Relaxed structures: Mn5FeSn2

Hydrostatic pressure was applied to Mn5FeSn2. The atoms and the lattice relaxed at each pressure.

Mn5FeSn2 (Amm2), at 5 GPa, spin-polarized, relaxed in PBEsol:
{"group": "Amm2", "cell": {"a": 4.189, "b": 5.317, "c": 9.2}, "sites": [["Fe", "2b", 0.5, 0, 0.8483], ["Mn", "2a", 0, 0, 0.1521], ["Mn", "4d", 0, 0.2261, 0.9248], ["Mn", "4e", 0.5, 0.2268, 0.075], ["Sn", "2a", 0, 0, 0.6671], ["Sn", "2b", 0.5, 0, 0.3328]]}

Mn5FeSn2 (Amm2), at 10 GPa, spin-polarized, relaxed in PBEsol:
{"group": "Amm2", "cell": {"a": 4.161, "b": 5.272, "c": 9.125}, "sites": [["Fe", "2b", 0.5, 0, 0.8474], ["Mn", "2a", 0, 0, 0.1528], ["Mn", "4d", 0, 0.2272, 0.9244], ["Mn", "4e", 0.5, 0.2279, 0.0754], ["Sn", "2a", 0, 0, 0.6672], ["Sn", "2b", 0.5, 0, 0.3329]]}

Mn5FeSn2 (Amm2), at 15 GPa, spin-polarized, relaxed in PBEsol:
{"group": "Amm2", "cell": {"a": 4.136, "b": 5.232, "c": 9.058}, "sites": [["Fe", "2b", 0.5, 0, 0.8466], ["Mn", "2a", 0, 0, 0.1534], ["Mn", "4d", 0, 0.2282, 0.9241], ["Mn", "4e", 0.5, 0.2288, 0.0758], ["Sn", "2a", 0, 0, 0.6673], ["Sn", "2b", 0.5, 0, 0.3329]]}
